Relaxed structures: Cs2MnCl4

In Cs2MnCl4, every Cl atom was replaced by F or Br. Each began in the structure of Cs2MnCl4, and the atoms and the lattice relaxed within its symmetry.

Cs2MnCl4 (I4/mmm), spin-polarized, not the ground state, relaxed in HSE06 (our DFT code):
{"group": "I4/mmm", "cell": {"a": 5.187, "c": 17.018}, "sites": [["Cl", "4c", 0, 0.5, 0], ["Cl", "4e", 0, 0, 0.1481], ["Cs", "4e", 0, 0, 0.357], ["Mn", "2a", 0, 0, 0]]}

Cs2MnCl4 (I4/mmm), spin-polarized, not the ground state, relaxed in PBEsol (our DFT code):
{"group": "I4/mmm", "cell": {"a": 5.071, "c": 16.658}, "sites": [["Cl", "4c", 0, 0.5, 0], ["Cl", "4e", 0, 0, 0.1487], ["Cs", "4e", 0, 0, 0.3574], ["Mn", "2a", 0, 0, 0]]}

Cs2MnCl4 (I4/mmm), spin-polarized, not the ground state, relaxed in r2SCAN (our DFT code):
{"group": "I4/mmm", "cell": {"a": 5.144, "c": 16.952}, "sites": [["Cl", "4c", 0, 0.5, 0], ["Cl", "4e", 0, 0, 0.1486], ["Cs", "4e", 0, 0, 0.3566], ["Mn", "2a", 0, 0, 0]]}

Cs2MnCl4 (I4/mmm), spin-polarized, not the ground state, relaxed in r2SCAN+rVV10 (our DFT code):
{"group": "I4/mmm", "cell": {"a": 5.088, "c": 16.79}, "sites": [["Cl", "4c", 0, 0.5, 0], ["Cl", "4e", 0, 0, 0.15], ["Cs", "4e", 0, 0, 0.3559], ["Mn", "2a", 0, 0, 0]]}

Cs2MnCl4 (I4/mmm), spin-polarized, not the ground state, relaxed in HISS (our DFT code):
{"group": "I4/mmm", "cell": {"a": 5.157, "c": 16.912}, "sites": [["Cl", "4c", 0, 0.5, 0], ["Cl", "4e", 0, 0, 0.149], ["Cs", "4e", 0, 0, 0.357], ["Mn", "2a", 0, 0, 0]]}

Cs2MnCl4 (I4/mmm), spin-polarized, not the ground state, relaxed in LDA (SIESTA):
{"group": "I4/mmm", "cell": {"a": 4.955, "c": 16.323}, "sites": [["Cl", "4c", 0, 0.5, 0], ["Cl", "4e", 0, 0, 0.1506], ["Cs", "4e", 0, 0, 0.3565], ["Mn", "2a", 0, 0, 0]]}

Cs2MnF4 (I4/mmm), spin-polarized, not the ground state, relaxed in HSE06 (our DFT code):
{"group": "I4/mmm", "cell": {"a": 4.371, "c": 14.8}, "sites": [["Cs", "4e", 0, 0, 0.3528], ["F", "4c", 0, 0.5, 0], ["F", "4e", 0, 0, 0.1415], ["Mn", "2a", 0, 0, 0]]}

Cs2MnF4 (I4/mmm), spin-polarized, not the ground state, relaxed in r2SCAN+rVV10 (our DFT code):
{"group": "I4/mmm", "cell": {"a": 4.303, "c": 14.52}, "sites": [["Cs", "4e", 0, 0, 0.351], ["F", "4c", 0, 0.5, 0], ["F", "4e", 0, 0, 0.1435], ["Mn", "2a", 0, 0, 0]]}

Cs2MnF4 (I4/mmm), spin-polarized, not the ground state, relaxed in HISS (our DFT code):
{"group": "I4/mmm", "cell": {"a": 4.344, "c": 14.713}, "sites": [["Cs", "4e", 0, 0, 0.3524], ["F", "4c", 0, 0.5, 0], ["F", "4e", 0, 0, 0.1423], ["Mn", "2a", 0, 0, 0]]}

Cs2MnF4 (I4/mmm), spin-polarized, not the ground state, relaxed in LDA (SIESTA):
{"group": "I4/mmm", "cell": {"a": 4.219, "c": 14.139}, "sites": [["Cs", "4e", 0, 0, 0.3519], ["F", "4c", 0, 0.5, 0], ["F", "4e", 0, 0, 0.1456], ["Mn", "2a", 0, 0, 0]]}

Cs2MnBr4 (I4/mmm), spin-polarized, not the ground state, relaxed in HISS (our DFT code):
{"group": "I4/mmm", "cell": {"a": 5.447, "c": 17.661}, "sites": [["Br", "4c", 0, 0.5, 0], ["Br", "4e", 0, 0, 0.1513], ["Cs", "4e", 0, 0, 0.3584], ["Mn", "2a", 0, 0, 0]]}

Cs2MnBr4 (I4/mmm), spin-polarized, not the ground state, relaxed in LDA (SIESTA):
{"group": "I4/mmm", "cell": {"a": 5.214, "c": 17.049}, "sites": [["Br", "4c", 0, 0.5, 0], ["Br", "4e", 0, 0, 0.1532], ["Cs", "4e", 0, 0, 0.3577], ["Mn", "2a", 0, 0, 0]]}

Cs2MnBr4 (I4/mmm), held on the lattice of Cs2MnCl4, spin-polarized, relaxed in HSE06 (our DFT code):
{"group": "I4/mmm", "cell": {"a": 5.187, "c": 17.022}, "sites": [["Br", "4c", 0, 0.5, 0], ["Br", "4e", 0, 0, 0.1567], ["Cs", "4e", 0, 0, 0.3554], ["Mn", "2a", 0, 0, 0]]}

Cs2MnBr4 (I4/mmm), held on the lattice of Cs2MnCl4, spin-polarized, relaxed in PBEsol (our DFT code):
{"group": "I4/mmm", "cell": {"a": 5.071, "c": 16.658}, "sites": [["Br", "4c", 0, 0.5, 0], ["Br", "4e", 0, 0, 0.1573], ["Cs", "4e", 0, 0, 0.3561], ["Mn", "2a", 0, 0, 0]]}

Cs2MnBr4 (I4/mmm), held on the lattice of Cs2MnCl4, spin-polarized, relaxed in r2SCAN (our DFT code):
{"group": "I4/mmm", "cell": {"a": 5.144, "c": 16.951}, "sites": [["Br", "4c", 0, 0.5, 0], ["Br", "4e", 0, 0, 0.1572], ["Cs", "4e", 0, 0, 0.3555], ["Mn", "2a", 0, 0, 0]]}

Cs2MnBr4 (I4/mmm), held on the lattice of Cs2MnCl4, spin-polarized, relaxed in r2SCAN+rVV10 (our DFT code):
{"group": "I4/mmm", "cell": {"a": 5.089, "c": 16.788}, "sites": [["Br", "4c", 0, 0.5, 0], ["Br", "4e", 0, 0, 0.1582], ["Cs", "4e", 0, 0, 0.3557], ["Mn", "2a", 0, 0, 0]]}

Cs2MnBr4 (I4/mmm), held on the lattice of Cs2MnCl4, spin-polarized, relaxed in HISS (our DFT code):
{"group": "I4/mmm", "cell": {"a": 5.157, "c": 16.91}, "sites": [["Br", "4c", 0, 0.5, 0], ["Br", "4e", 0, 0, 0.1575], ["Cs", "4e", 0, 0, 0.3557], ["Mn", "2a", 0, 0, 0]]}

Cs2MnBr4 (I4/mmm), held on the lattice of Cs2MnCl4, spin-polarized, relaxed in LDA (SIESTA):
{"group": "I4/mmm", "cell": {"a": 4.955, "c": 16.327}, "sites": [["Br", "4c", 0, 0.5, 0], ["Br", "4e", 0, 0, 0.1585], ["Cs", "4e", 0, 0, 0.3563], ["Mn", "2a", 0, 0, 0]]}
